Crystal record: Sr3V2IrO9 (C2/c)

The starting structure is that of SrIrO3 (C2/c), with the Ir on one of its sites replaced by V.

Method
VASP relaxed the atoms and the lattice in PBE+U, with PBE PAW potentials (O, V_pv, Sr_sv, Ir), a 520 eV cutoff, Gaussian smearing of 0.05 eV, U = 3.25 eV on V d and 5×5×2 k-points along the computed cell's own vectors. r2SCAN was run once at that geometry, with no U, from the same starting spins. The spins are collinear and spin–orbit coupling is left out, so no moment has an orbital part. An atom's moment is the part within a sphere round it, so the atoms' moments needn't add up to the cell's. In a test, such moments on V to Ni lay typically 0.2 to 0.4 μB from measured ordered moments. In a test, a search of spin orders like the one below ended with antiparallel spins for three in four known antiferromagnets, and with parallel ones for seven in eight ferromagnets.

Computing times, on virtual CPUs of a shared Intel Xeon server
Method | k-points | Work | Runs | Total CPU time
PBE+U (VASP) | 5×5×2 | 1 cell of 30 atoms, relaxed | 7 | 12 h
r2SCAN (VASP) | 5×5×2 | 1 cell of 30 atoms, fixed geometry | 1 | 2.5 h
A total includes any relaxation, mostly from another method's geometry, and further runs for band edges, spin states, other properties or references, whose cells and meshes can differ.

In a metal, r2SCAN tends to overstate moments. The PBE+U formation energy is against the pure elements, each relaxed by the same method but with no U on V. It includes the fitted corrections of Wang et al. (2021) that the Materials Project uses: −0.687 eV for each O and −1.700 eV for each V. In a test on known compounds, such values lay typically 0.05 eV per atom from measured enthalpies, and over 0.18 in one case of ten. It doesn't show whether the crystal is stable against other compounds.

Structure
The crystal is monoclinic, C2/c (No. 15), with a = 5.592 Å, b = 9.740 Å, c = 13.906 Å, β = 91.7°. These and the sites are of the conventional cell, and the computed one has 30 atoms.

Element | Site | Position | Spin moment in PBE+U (μB) | Spin moment in r2SCAN (μB)
O | 4e | 0, 0.5066, 1/4 | −0.01 | −0.01
O | 8f | 0.2713, 0.2352, 0.2357 | −0.04 | −0.03
O | 8f | 0.2855, 0.0929, 0.0600 | −0.08 | −0.06
O | 8f | 0.0495, 0.1578, 0.5914 | −0.04 | −0.02
O | 8f | 0.2177, 0.0881, 0.4036 | −0.04 | −0.04
V | 8f | 0.0139, 0.6645, 0.1540 | 0.96 | 0.79
Sr | 4e | 0, 0.0075, 3/4 | 0.00 | 0.00
Sr | 8f | 0.0074, 0.3332, 0.1001 | 0.00 | 0.00
Ir | 4a | 0, 0, 0 | −0.53 | −0.35

Results
Property | Method and value
Net spin moment of the 30-atom cell | PBE+U gives 2.00 μB, r2SCAN gives 2.00 μB
Formation energy | PBE+U gives −2.613 eV/atom
Volume | PBE+U gives 12.62 Å³ per atom

In PBE+U the state given has antiparallel spins that don't cancel, and no gap or one of under 0.1 eV. Its spins started with sizes of 3 μB on V and 1 μB on Ir. The crystal was first relaxed from a start with parallel spins, and two other patterns of signs were then tried at that geometry. The first state is the one given. The nearest other had antiparallel spins that cancel, and lay 3 meV per atom of Ir or V above it. So small a difference leaves the true order open. The relaxation kept the symmetry of the atoms and their starting spins. Any distortions of under 0.02 Å were then averaged out.